Relaxed structures: Ag9Cu

One point defect at a time was put into Ag9Cu: Ag vacancy (site 5 of 5); B interstitial. The perfect cell has 40 atoms. Its lattice was held, and the atoms relaxed.

A neutral Ag vacancy (site 5 of 5) in Ag9Cu (Pmmm), 40-atom cell, relaxed in r2SCAN:
{"group": "Fmm2", "cell": {"a": 8.042, "b": 11.42, "c": 29.155}, "sites": [["Ag", "4a", 0, 0, 0.1241], ["Ag", "4a", 0, 0, 0.2274], ["Ag", "4a", 0, 0, 0.3292], ["Ag", "4a", 0, 0, 0.4225], ["Ag", "4a", 0, 0, 0.523], ["Ag", "4a", 0, 0, 0.6239], ["Ag", "4a", 0, 0, 0.7266], ["Ag", "4a", 0, 0, 0.8285], ["Ag", "4a", 0, 0, 0.9222], ["Ag", "8c", 0, 0.2483, 0.0229], ["Ag", "8c", 0, 0.2496, 0.329], ["Ag", "8c", 0, 0.2497, 0.7266], ["Ag", "8c", 0, 0.2498, 0.9221], ["Ag", "8c", 0, 0.2499, 0.1243], ["Ag", "16e", 0.2458, 0.1238, 0.0726], ["Ag", "16e", 0.2463, 0.1239, 0.9724], ["Ag", "16e", 0.2498, 0.1247, 0.1755], ["Ag", "16e", 0.25, 0.1252, 0.7788], ["Cu", "16e", 0.2497, 0.1239, 0.8757]]}

A neutral Ag vacancy (site 5 of 5) in Ag9Cu (Pmmm), 40-atom cell, relaxed in PBEsol:
{"group": "Fmm2", "cell": {"a": 7.94, "b": 11.307, "c": 28.807}, "sites": [["Ag", "4a", 0, 0, 0.1242], ["Ag", "4a", 0, 0, 0.2273], ["Ag", "4a", 0, 0, 0.329], ["Ag", "4a", 0, 0, 0.4227], ["Ag", "4a", 0, 0, 0.523], ["Ag", "4a", 0, 0, 0.6239], ["Ag", "4a", 0, 0, 0.7266], ["Ag", "4a", 0, 0, 0.8282], ["Ag", "4a", 0, 0, 0.9223], ["Ag", "8c", 0, 0.2486, 0.023], ["Ag", "8c", 0, 0.2496, 0.3288], ["Ag", "8c", 0, 0.2497, 0.7266], ["Ag", "8c", 0, 0.25, 0.6244], ["Ag", "8c", 0, 0.25, 0.4222], ["Ag", "16e", 0.2458, 0.1239, 0.0728], ["Ag", "16e", 0.2463, 0.124, 0.9726], ["Ag", "16e", 0.2497, 0.1247, 0.1755], ["Ag", "16e", 0.25, 0.1252, 0.7785], ["Cu", "16e", 0.2497, 0.1242, 0.8756]]}

A neutral B interstitial in Ag9Cu (Pmmm), 40-atom cell, relaxed in r2SCAN:
{"group": "Fmm2", "cell": {"a": 8.042, "b": 11.42, "c": 29.155}, "sites": [["Ag", "8b", 0.25, 0.25, 0.0825], ["Ag", "8b", 0.25, 0.25, 0.1773], ["Ag", "8b", 0.25, 0.25, 0.2775], ["Ag", "8b", 0.25, 0.25, 0.3784], ["Ag", "8b", 0.25, 0.25, 0.4799], ["Ag", "8c", 0, 0.1235, 0.225], ["Ag", "8c", 0, 0.1246, 0.828], ["Ag", "8c", 0, 0.1247, 0.929], ["Ag", "8c", 0, 0.125, 0.5321], ["Ag", "8c", 0, 0.1251, 0.3276], ["Ag", "8c", 0, 0.1256, 0.4296], ["Ag", "8c", 0, 0.1259, 0.7272], ["Ag", "8c", 0, 0.128, 0.0296], ["Ag", "8d", 0.2269, 0, 0.0815], ["Ag", "8d", 0.2425, 0, 0.6752], ["Ag", "8d", 0.2487, 0, 0.3784], ["Ag", "8d", 0.2492, 0, 0.2768], ["Ag", "8d", 0.2494, 0, 0.4797], ["B", "4a", 0, 0, 0.5943], ["Cu", "8c", 0, 0.1245, 0.1307], ["Cu", "8c", 0, 0.1448, 0.6317]]}

A neutral B interstitial in Ag9Cu (Pmmm), 40-atom cell, relaxed in PBEsol:
{"group": "Fmm2", "cell": {"a": 7.94, "b": 11.307, "c": 28.807}, "sites": [["Ag", "8b", 0.25, 0.25, 0.0824], ["Ag", "8b", 0.25, 0.25, 0.1776], ["Ag", "8b", 0.25, 0.25, 0.2776], ["Ag", "8b", 0.25, 0.25, 0.3784], ["Ag", "8b", 0.25, 0.25, 0.4796], ["Ag", "8c", 0, 0.1236, 0.2255], ["Ag", "8c", 0, 0.1247, 0.8281], ["Ag", "8c", 0, 0.1247, 0.929], ["Ag", "8c", 0, 0.1251, 0.3277], ["Ag", "8c", 0, 0.1254, 0.4294], ["Ag", "8c", 0, 0.1256, 0.5315], ["Ag", "8c", 0, 0.1257, 0.7275], ["Ag", "8c", 0, 0.1278, 0.0295], ["Ag", "8d", 0.2276, 0, 0.0815], ["Ag", "8d", 0.243, 0, 0.6755], ["Ag", "8d", 0.2489, 0, 0.3785], ["Ag", "8d", 0.2493, 0, 0.2771], ["Ag", "8d", 0.2495, 0, 0.4797], ["B", "4a", 0, 0, 0.5921], ["Cu", "8c", 0, 0.1252, 0.1308], ["Cu", "8c", 0, 0.1423, 0.6319]]}
